Relaxed structures: NaMg2AlS4

In NaMg2AlS4, every Mg atom was replaced by Ca, Zn or Cd. Each began in the structure of NaMg2AlS4, and the atoms and the lattice relaxed within its symmetry.

NaMg2AlS4 (I-42m), relaxed in vdW-DF3-opt2 (Quantum ESPRESSO):
{"group": "I-42m", "cell": {"a": 6.0, "c": 10.068}, "sites": [["Al", "2b", 0, 0, 0.5], ["Mg", "4d", 0, 0.5, 0.25], ["Na", "2a", 0, 0, 0], ["S", "8i", 0.2193, 0.2193, 0.6277]]}

NaMg2AlS4 (I-42m), relaxed in rSCAN (GPAW):
{"group": "I-42m", "cell": {"a": 5.979, "c": 10.126}, "sites": [["Al", "2b", 0, 0, 0.5], ["Mg", "4d", 0, 0.5, 0.25], ["Na", "2a", 0, 0, 0], ["S", "8i", 0.218, 0.218, 0.6277]]}

NaCa2AlS4 (I-42m), relaxed in PBEsol (our DFT code):
{"group": "I-42m", "cell": {"a": 6.698, "c": 8.886}, "sites": [["Al", "2b", 0, 0, 0.5], ["Ca", "4d", 0, 0.5, 0.25], ["Na", "2a", 0, 0, 0], ["S", "8i", 0.2148, 0.2148, 0.6128]]}

NaCa2AlS4 (I-42m), relaxed in vdW-DF3-opt2 (Quantum ESPRESSO):
{"group": "I-42m", "cell": {"a": 6.728, "c": 8.821}, "sites": [["Al", "2b", 0, 0, 0.5], ["Ca", "4d", 0, 0.5, 0.25], ["Na", "2a", 0, 0, 0], ["S", "8i", 0.2157, 0.2157, 0.612]]}

NaCa2AlS4 (I-42m), relaxed in HSE06 (our DFT code) (doubtful: it relaxed to a cell whose proportions differ from the given one's by over 8%):
{"group": "I-42m", "cell": {"a": 6.534, "c": 10.024}, "sites": [["Al", "2b", 0, 0, 0.5], ["Ca", "4d", 0, 0.5, 0.25], ["Na", "2a", 0, 0, 0], ["S", "8i", 0.2121, 0.2121, 0.6132]]}

NaZn2AlS4 (I-42m), relaxed in PBEsol (our DFT code):
{"group": "I-42m", "cell": {"a": 5.679, "c": 10.327}, "sites": [["Al", "2b", 0, 0, 0.5], ["Na", "2a", 0, 0, 0], ["S", "8i", 0.2226, 0.2226, 0.633], ["Zn", "4d", 0, 0.5, 0.25]]}

NaZn2AlS4 (I-42m), relaxed in vdW-DF3-opt2 (Quantum ESPRESSO):
{"group": "I-42m", "cell": {"a": 5.713, "c": 10.334}, "sites": [["Al", "2b", 0, 0, 0.5], ["Na", "2a", 0, 0, 0], ["S", "8i", 0.2232, 0.2232, 0.6318], ["Zn", "4d", 0, 0.5, 0.25]]}

NaZn2AlS4 (I-42m), relaxed in HSE06 (our DFT code):
{"group": "I-42m", "cell": {"a": 5.732, "c": 10.383}, "sites": [["Al", "2b", 0, 0, 0.5], ["Na", "2a", 0, 0, 0], ["S", "8i", 0.2212, 0.2212, 0.6314], ["Zn", "4d", 0, 0.5, 0.25]]}

NaCd2AlS4 (I-42m), relaxed in PBEsol (our DFT code):
{"group": "I-42m", "cell": {"a": 6.033, "c": 10.371}, "sites": [["Al", "2b", 0, 0, 0.5], ["Cd", "4d", 0, 0.5, 0.25], ["Na", "2a", 0, 0, 0], ["S", "8i", 0.2197, 0.2197, 0.6207]]}

NaCd2AlS4 (I-42m), relaxed in vdW-DF3-opt2 (Quantum ESPRESSO):
{"group": "I-42m", "cell": {"a": 6.08, "c": 10.397}, "sites": [["Al", "2b", 0, 0, 0.5], ["Cd", "4d", 0, 0.5, 0.25], ["Na", "2a", 0, 0, 0], ["S", "8i", 0.2202, 0.2202, 0.6189]]}

NaCd2AlS4 (I-42m), relaxed in rSCAN (GPAW):
{"group": "I-42m", "cell": {"a": 6.066, "c": 10.389}, "sites": [["Al", "2b", 0, 0, 0.5], ["Cd", "4d", 0, 0.5, 0.25], ["Na", "2a", 0, 0, 0], ["S", "8i", 0.2185, 0.2185, 0.6199]]}

NaCd2AlS4 (I-42m), relaxed in HSE06 (our DFT code):
{"group": "I-42m", "cell": {"a": 6.053, "c": 10.547}, "sites": [["Al", "2b", 0, 0, 0.5], ["Cd", "4d", 0, 0.5, 0.25], ["Na", "2a", 0, 0, 0], ["S", "8i", 0.2181, 0.2181, 0.6199]]}

NaCd2AlS4 (I-42m), held on the lattice of NaMg2AlS4, relaxed in r2SCAN (our DFT code):
{"group": "I-42m", "cell": {"a": 5.979, "c": 10.151}, "sites": [["Al", "2b", 0, 0, 0.5], ["Cd", "4d", 0, 0.5, 0.25], ["Na", "2a", 0, 0, 0], ["S", "8i", 0.2216, 0.2216, 0.6184]]}

NaCd2AlS4 (I-42m), held on the lattice of NaMg2AlS4, relaxed in PBEsol (our DFT code):
{"group": "I-42m", "cell": {"a": 6.016, "c": 9.931}, "sites": [["Al", "2b", 0, 0, 0.5], ["Cd", "4d", 0, 0.5, 0.25], ["Na", "2a", 0, 0, 0], ["S", "8i", 0.2219, 0.2219, 0.6197]]}

NaCd2AlS4 (I-42m), held on the lattice of NaMg2AlS4, relaxed in vdW-DF3-opt2 (Quantum ESPRESSO):
{"group": "I-42m", "cell": {"a": 6.0, "c": 10.069}, "sites": [["Al", "2b", 0, 0, 0.5], ["Cd", "4d", 0, 0.5, 0.25], ["Na", "2a", 0, 0, 0], ["S", "8i", 0.2231, 0.2231, 0.6176]]}

NaCd2AlS4 (I-42m), held on the lattice of NaMg2AlS4, relaxed in HSE06 (our DFT code):
{"group": "I-42m", "cell": {"a": 5.963, "c": 10.238}, "sites": [["Al", "2b", 0, 0, 0.5], ["Cd", "4d", 0, 0.5, 0.25], ["Na", "2a", 0, 0, 0], ["S", "8i", 0.2212, 0.2212, 0.6187]]}
